Relaxed structures: W3Mo

Biaxial strain was applied to W3Mo in the (11-20) plane. Positive strain is tensile. Indices refer to the conventional cell of the ordered crystal (R-3m). On the cubic axes of the simpler crystal in which Mo and W aren't told apart, (11-20) is of the type {110}. The atoms and the rest of the lattice relaxed, so that the only stress is the imposed one.

W3Mo (R-3m), relaxed in r2SCAN (VASP):
{"group": "R-3m", "cell": {"a": 8.953, "c": 2.75}, "sites": [["Mo", "3a", 0, 0, 0], ["W", "9e", 0, 0.5, 0]]}

W3Mo (R-3m), +1.2% biaxial strain in the (11-20) plane, relaxed in r2SCAN (VASP):
{"group": "C2/m", "cell": {"a": 5.55, "b": 8.866, "c": 2.783, "beta": 109.53}, "sites": [["Mo", "2a", 0, 0, 0], ["W", "2b", 0, 0.5, 0], ["W", "4f", 0.25, 0.25, 0.5]]}

W3Mo (R-3m), +1.2% biaxial strain in the (11-20) plane, relaxed in PBE (VASP):
{"group": "C2/m", "cell": {"a": 5.57, "b": 8.896, "c": 2.793, "beta": 109.53}, "sites": [["Mo", "2a", 0, 0, 0], ["W", "2b", 0, 0.5, 0], ["W", "4f", 0.25, 0.25, 0.5]]}

W3Mo (R-3m), +2.4% biaxial strain in the (11-20) plane, relaxed in r2SCAN (VASP):
{"group": "C2/m", "cell": {"a": 5.616, "b": 8.778, "c": 2.816, "beta": 109.53}, "sites": [["Mo", "2a", 0, 0, 0], ["W", "2b", 0, 0.5, 0], ["W", "4f", 0.25, 0.25, 0.5]]}

W3Mo (R-3m), +2.4% biaxial strain in the (11-20) plane, relaxed in PBE (VASP):
{"group": "C2/m", "cell": {"a": 5.636, "b": 8.808, "c": 2.826, "beta": 109.53}, "sites": [["Mo", "2a", 0, 0, 0], ["W", "2b", 0, 0.5, 0], ["W", "4f", 0.25, 0.25, 0.5]]}

W3Mo (R-3m), +3.6% biaxial strain in the (11-20) plane, relaxed in r2SCAN (VASP):
{"group": "C2/m", "cell": {"a": 5.682, "b": 8.69, "c": 2.849, "beta": 109.53}, "sites": [["Mo", "2a", 0, 0, 0], ["W", "2b", 0, 0.5, 0], ["W", "4f", 0.25, 0.25, 0.5]]}

W3Mo (R-3m), +3.6% biaxial strain in the (11-20) plane, relaxed in PBE (VASP):
{"group": "C2/m", "cell": {"a": 5.702, "b": 8.718, "c": 2.859, "beta": 109.53}, "sites": [["Mo", "2a", 0, 0, 0], ["W", "2b", 0, 0.5, 0], ["W", "4f", 0.25, 0.25, 0.5]]}

W3Mo (R-3m), +3.6% biaxial strain in the (11-20) plane, other dimensions held, relaxed in r2SCAN (VASP):
{"group": "C2/m", "cell": {"a": 5.682, "b": 8.953, "c": 2.849, "beta": 109.53}, "sites": [["Mo", "2a", 0, 0, 0], ["W", "2b", 0, 0.5, 0], ["W", "4f", 0.25, 0.25, 0.5]]}

W3Mo (R-3m), +3.6% biaxial strain in the (11-20) plane, other dimensions held, relaxed in PBE (VASP):
{"group": "C2/m", "cell": {"a": 5.702, "b": 8.985, "c": 2.859, "beta": 109.53}, "sites": [["Mo", "2a", 0, 0, 0], ["W", "2b", 0, 0.5, 0], ["W", "4f", 0.25, 0.25, 0.5]]}
